Relaxed structures: HfFeGe

Films of HfFeGe with (001) faces were cut to different thicknesses. Each has the bulk's composition, and bare surfaces. Indices refer to the conventional cell of the ordered crystal (P4/nmm). The in-plane lattice was held at the bulk's, and all atoms relaxed.

HfFeGe (P4/nmm), relaxed in r2SCAN+rVV10:
{"group": "P4/nmm", "origin": 2, "cell": {"a": 3.888, "c": 6.146}, "sites": [["Fe", "2a", 0.25, 0.75, 0], ["Ge", "2c", 0.25, 0.25, 0.2313], ["Hf", "2c", 0.25, 0.25, 0.7025]]}

The (001) surface of HfFeGe (P4/nmm), 6.2 Å film, relaxed in r2SCAN:
6
Lattice="3.9067 0 0 0 3.9067 0 0 0 16.8083" pbc="T T F"
Hf 0 1.953 6.697
Ge 1.953 0 6.908
Fe 0 0 8.404
Fe 1.953 1.953 8.404
Ge 0 1.953 9.9
Hf 1.953 0 10.111

The (001) surface of HfFeGe (P4/nmm), 6.2 Å film, relaxed in PBEsol:
6
Lattice="3.8375 0 0 0 3.8375 0 0 0 16.8083" pbc="T T F"
Hf 0 1.919 6.661
Ge 1.919 0 6.903
Fe 0 0 8.404
Fe 1.919 1.919 8.404
Ge 0 1.919 9.905
Hf 1.919 0 10.147

The (001) surface of HfFeGe (P4/nmm), 6.2 Å film, relaxed in r2SCAN+rVV10:
6
Lattice="3.8882 0 0 0 3.8882 0 0 0 16.8083" pbc="T T F"
Hf 0 1.944 6.689
Ge 1.944 0 6.912
Fe 0 0 8.404
Fe 1.944 1.944 8.404
Ge 0 1.944 9.896
Hf 1.944 0 10.119

The (001) surface of HfFeGe (P4/nmm), 12.4 Å film, relaxed in r2SCAN:
12
Lattice="3.9067 0 0 0 3.9067 0 0 0 23.0271" pbc="T T F"
Hf 0 1.953 6.726
Ge 1.953 0 6.96
Fe 0 0 8.418
Fe 1.953 1.953 8.418
Ge 0 1.953 9.864
Hf 1.953 0 10.263
Hf 0 1.953 12.764
Ge 1.953 0 13.163
Fe 0 0 14.609
Fe 1.953 1.953 14.609
Ge 0 1.953 16.068
Hf 1.953 0 16.301

The (001) surface of HfFeGe (P4/nmm), 12.4 Å film, relaxed in r2SCAN+rVV10:
12
Lattice="3.8882 0 0 0 3.8882 0 0 0 23.0271" pbc="T T F"
Hf 0 1.944 6.723
Ge 1.944 0 6.967
Fe 0 0 8.421
Fe 1.944 1.944 8.421
Ge 0 1.944 9.866
Hf 1.944 0 10.279
Hf 0 1.944 12.749
Ge 1.944 0 13.162
Fe 0 0 14.606
Fe 1.944 1.944 14.606
Ge 0 1.944 16.061
Hf 1.944 0 16.305

The (001) surface of HfFeGe (P4/nmm), 18.7 Å film, relaxed in r2SCAN:
18
Lattice="3.9067 0 0 0 3.9067 0 0 0 29.246" pbc="T T F"
Hf 0 1.953 6.759
Ge 1.953 0 6.992
Fe 0 0 8.449
Fe 1.953 1.953 8.449
Ge 0 1.953 9.894
Hf 1.953 0 10.294
Hf 0 1.953 12.797
Ge 1.953 0 13.201
Fe 0 0 14.623
Fe 1.953 1.953 14.623
Ge 0 1.953 16.045
Hf 1.953 0 16.449
Hf 0 1.953 18.952
Ge 1.953 0 19.352
Fe 0 0 20.797
Fe 1.953 1.953 20.797
Ge 0 1.953 22.254
Hf 1.953 0 22.487

The (001) surface of HfFeGe (P4/nmm), 18.7 Å film, relaxed in PBEsol:
18
Lattice="3.8375 0 0 0 3.8375 0 0 0 29.246" pbc="T T F"
Hf 0 1.919 6.661
Ge 1.919 0 6.923
Fe 0 0 8.39
Fe 1.919 1.919 8.39
Ge 0 1.919 9.851
Hf 1.919 0 10.313
Hf 0 1.919 12.718
Ge 1.919 0 13.185
Fe 0 0 14.623
Fe 1.919 1.919 14.623
Ge 0 1.919 16.061
Hf 1.919 0 16.528
Hf 0 1.919 18.933
Ge 1.919 0 19.395
Fe 0 0 20.856
Fe 1.919 1.919 20.856
Ge 0 1.919 22.323
Hf 1.919 0 22.585

The (001) surface of HfFeGe (P4/nmm), 18.7 Å film, relaxed in r2SCAN+rVV10:
18
Lattice="3.8882 0 0 0 3.8882 0 0 0 29.246" pbc="T T F"
Hf 0 1.944 6.76
Ge 1.944 0 7.003
Fe 0 0 8.457
Fe 1.944 1.944 8.457
Ge 0 1.944 9.901
Hf 1.944 0 10.313
Hf 0 1.944 12.787
Ge 1.944 0 13.203
Fe 0 0 14.623
Fe 1.944 1.944 14.623
Ge 0 1.944 16.043
Hf 1.944 0 16.459
Hf 0 1.944 18.933
Ge 1.944 0 19.345
Fe 0 0 20.789
Fe 1.944 1.944 20.789
Ge 0 1.944 22.243
Hf 1.944 0 22.486
